Relaxed structures: LaB12Pb

One point defect at a time was put into LaB12Pb: B vacancy (site 1 of 3); B vacancy (site 2 of 3). The perfect cell has 28 atoms. Its lattice was held, and the atoms relaxed.

A neutral B vacancy (site 1 of 3) in LaB12Pb (P4/mmm), 28-atom cell, relaxed in PBEsol (GPAW):
{"group": "I4mm", "cell": {"a": 5.883, "c": 16.682}, "sites": [["B", "2a", 0, 0, 0.1986], ["B", "2a", 0, 0, 0.2988], ["B", "2a", 0, 0, 0.448], ["B", "2a", 0, 0, 0.5513], ["B", "2a", 0, 0, 0.7002], ["B", "2a", 0, 0, 0.8004], ["B", "2a", 0, 0, 0.9413], ["B", "8c", 0.1485, 0.1485, 0.3727], ["B", "8c", 0.1494, 0.1494, 0.6274], ["B", "8c", 0.15, 0.15, 0.1262], ["B", "8c", 0.1517, 0.1517, 0.8722], ["La", "4b", 0, 0.5, 0.2442], ["Pb", "4b", 0, 0.5, 0.014]]}

A neutral B vacancy (site 2 of 3) in LaB12Pb (P4/mmm), 28-atom cell, relaxed in PBEsol (GPAW):
27
Lattice="4.1601 -4.1601 0 4.1601 4.1601 0 -4.1601 0 8.3409" pbc="T T T"
Pb 0.166 0.187 0.216
Pb 3.995 0.187 0.216
B 2.08 -2.08 0.825
B 2.08 2.108 0.81
B 3.336 -2.079 2.102
B 5 -2.096 2.103
B 2.08 -0.873 2.101
B 6.24 -0.892 2.102
B 6.24 0.84 2.078
B 3.321 2.064 2.103
B 4.984 2.081 2.102
B 2.08 -2.096 3.333
B 2.08 2.057 3.331
La -0.019 -0.069 4.142
La 4.179 -0.069 4.142
B 2.08 -2.109 4.987
B 2.08 2.074 4.982
B -0.84 -2.092 6.218
B 0.837 -2.085 6.21
B -2.08 -0.853 6.233
B 2.08 -0.846 6.208
B -2.08 0.829 6.22
B 2.08 0.828 6.208
B -0.837 2.075 6.21
B 0.84 2.068 6.218
B 2.08 -2.056 7.462
B 2.08 2.063 7.467
